ZrTi3C2Se2 (P3m1)

The starting structure is a calculated one from the Open Quantum Materials Database.

r2SCAN: meta-GGA DFT (our DFT code), gave the structure
PBEsol: plane-wave DFT (our DFT code), relaxed for itself
PET-OMAD-S+D3(BJ): machine-learned potential, relaxed for itself
optPBE-vdW: plane-wave DFT (VASP), relaxed for itself

Computing times, on virtual CPUs of a shared AMD EPYC server
Method | k-points | One run
r2SCAN (our DFT code) | 9×9×2 | 25 s on 1 CPU
r2SCAN (VASP) | 9×9×2 | not given
PBEsol (our DFT code) | 9×9×2 | 19 s on 1 CPU
optPBE-vdW (VASP) | 9×9×2 | not given
r2SCAN+D3(BJ) (our DFT code) | 9×9×2 | 17 s on 1 CPU
HSE06 (our DFT code) | 4×4×1 | 27 s on 1 CPU
HSE06 (VASP) | 4×4×1 | not given
PET-OMAD-S+D3(BJ) | n/a | under 1 s on 1 CPU
One run is the wall time to compute the 8-atom cell from scratch, at fixed geometry with those k-points, plus any analysis of its bands, orbitals and charges, which differs between methods. Semilocal runs correct the energies, forces and stresses of HSE06 (our DFT code) and HSE06 (VASP) for a coarse k-mesh, and a single run's time leaves them out.

The formation energy's elemental references include diamond-cubic C. optPBE-vdW is a nonlocal van der Waals functional whose exchange was fitted to molecular dimers.

Property | Method and value
Formation energy (eV/atom) | r2SCAN gives −1.277, PBEsol gives −1.204, PET-OMAD-S+D3(BJ) gives −1.266, optPBE-vdW gives −1.163
Bulk modulus (GPa) | PBEsol gives 172, PET-OMAD-S+D3(BJ) gives 174, optPBE-vdW gives 154
Shear modulus (GPa) | PBEsol gives 125, PET-OMAD-S+D3(BJ) gives 130, optPBE-vdW gives 111

At 0 K, PBEsol finds no imaginary vibration at the zone centre.

The crystal is trigonal (P3m1). Its primitive cell in extended XYZ format, in Å:
8
Lattice="1.6615 -2.8778 0 -3.323 0 0 0 0 -11.8716" pbc="T T T"
C 0 -1.919 -7.008
C 0 -1.919 -1.269
Ti 0 0 -8.078
Ti -1.662 -0.959 -5.936
Ti -1.662 -0.959 -2.322
Se 0 0 -4.128
Se -1.662 -0.959 -9.878
Zr 0 0 -0.001

Zr has 3 C at 2.30 and 3 Se at 2.77 Å; Ti has 3 C at 2.19 to 2.20 and 3 Se at 2.63 to 2.64 Å.